Relaxed structures: ZnTe

In ZnTe, every Zn atom was replaced by Be, Mg or Cd. Each began in the structure of ZnTe, and the atoms and the lattice relaxed within its symmetry.

MgTe (F-43m), relaxed in PBEsol (VASP):
{"group": "F-43m", "cell": {"a": 6.441}, "sites": [["Mg", "4b", 0, 0, 0.5], ["Te", "4c", 0.25, 0.25, 0.25]]}
